In6AlSb5As2 (R3m)

This crystal was built from In6AlP5As2 (R3m; itself made from InP by substitution) by replacing P by Sb.

Structure relaxed by PBEsol in the program VASP. Relaxed separately: the machine-learned potential PET-OMat-S.

Computing times, on virtual CPUs of a shared server
Method | k-points | One run
PBEsol (VASP) | 6×6×6 | 2.5 min on 8 CPUs
r2SCAN (VASP) | 6×6×6 | 26 min on 12 CPUs
PET-OMat-S | n/a | under 1 s on 1 CPU
One run is the wall time to compute the 14-atom cell from scratch, at fixed geometry with those k-points, plus any analysis of its bands, orbitals and charges, which differs between methods.

The crystal is trigonal, R3m (No. 160, hexagonal axes), with a = 4.493 Å, c = 76.837 Å. Its sites are Al 3a (0, 0, 0.7113); Sb 3a (0, 0, 0.9657), 3a (0, 0, 0.5381), 3a (0, 0, 0.8217), 3a (0, 0, 0.1052), 3a (0, 0, 0.3886); As 3a (0, 0, 0.2516), 3a (0, 0, 0.6793); In 3a (0, 0, 0.0024), 3a (0, 0, 0.2859), 3a (0, 0, 0.5750), 3a (0, 0, 0.8583), 3a (0, 0, 0.1417), 3a (0, 0, 0.4252). Al has 1 As at 2.46 and 3 Sb at 2.72 Å.

At 0 K, PET-OMat-S finds no imaginary vibration in a supercell of 56 atoms.

Property | PBEsol | PET-OMat-S
Formation energy (eV/atom) | −0.099 | −0.141
Volume per atom (Å³) | 31.98 | 33.58
Bulk modulus (GPa) | n/a | 41

It has no band gap in PBEsol.